Relaxed structures: Al4Hf2C5

In Al4Hf2C5, one Hf atom in 6 was replaced by Mo or Ta. All runs used one cell of 33 atoms, in which the atoms and the lattice relaxed.

Al4Hf2C5 (C2/m), relaxed in PBE (VASP):
{"group": "C2/m", "cell": {"a": 5.768, "b": 3.33, "c": 13.791, "beta": 98.01}, "sites": [["Al", "4i", 0.0882, 0, 0.2649], ["Al", "4i", 0.1894, 0, 0.5683], ["C", "2a", 0, 0, 0], ["C", "4i", 0.1359, 0, 0.4076], ["C", "4i", 0.2327, 0.5, 0.1983], ["Hf", "4i", 0.1342, 0.5, 0.9025]]}

Mo substituting for Hf in Al4Hf2C5 (C2/m), 1 in 6, relaxed in PBE (VASP):
33
Lattice="0 5.7396 0.0001 -4.9705 2.8698 0.0001 0 -1.9129 13.6254" pbc="T T T"
C -4.922 2.841 0.031
C -1.706 2.841 0.031
C -3.314 5.796 0.031
Mo -3.314 1.913 1.107
Hf 0 1.913 1.384
Hf -1.657 4.783 1.384
C -1.661 0.959 2.686
C -3.314 3.822 2.686
C -4.966 6.698 2.686
Al -4.922 2.842 3.597
Al -1.706 2.842 3.597
Al -3.314 5.796 3.598
C -4.968 2.869 5.542
C -1.659 2.869 5.542
C -3.314 5.742 5.544
Al -1.653 0.955 5.877
Al -3.314 3.83 5.878
Al -0.004 3.825 5.878
Al -4.969 2.869 7.744
Al -1.658 2.869 7.744
Al -3.314 5.741 7.745
C -1.655 0.957 8.077
C -3.314 3.827 8.077
C -0.002 3.826 8.077
Al -1.67 0.948 10.024
Al -3.314 3.844 10.024
Al -4.957 6.688 10.024
C 0 0 10.94
C -1.657 2.87 10.94
C -3.314 5.74 10.93
Hf -3.314 1.928 12.319
Hf -0.012 1.907 12.32
Hf -1.645 4.777 12.32

Ta substituting for Hf in Al4Hf2C5 (C2/m), 1 in 6, relaxed in PBE (VASP):
33
Lattice="0 5.7465 0.0001 -4.9769 2.8732 0.0001 0 -1.9152 13.6348" pbc="T T T"
C -4.942 2.853 0.027
C -1.694 2.853 0.027
C -3.318 5.787 0.027
Ta -3.318 1.916 1.26
Hf 0 1.916 1.34
Hf -1.659 4.789 1.34
C -1.677 0.968 2.684
C -3.318 3.81 2.684
C -4.959 6.715 2.684
Al -4.966 2.867 3.609
Al -1.67 2.867 3.609
Al -3.318 5.759 3.609
C 0 0 5.548
C -1.659 2.873 5.548
C -3.318 5.746 5.548
Al -1.658 0.958 5.885
Al -3.318 3.831 5.885
Al -0.001 3.831 5.885
Al 0 0 7.753
Al -1.659 2.873 7.753
Al -3.318 5.747 7.751
C -1.659 0.958 8.078
C -3.318 3.831 8.078
C 0 3.831 8.078
Al -1.664 0.955 10.024
Al -3.318 3.837 10.024
Al -4.972 6.702 10.024
C 0 0 10.939
C -1.659 2.874 10.939
C -3.318 5.747 10.94
Hf -3.318 1.922 12.315
Hf -0.006 1.912 12.315
Hf -1.653 4.786 12.315
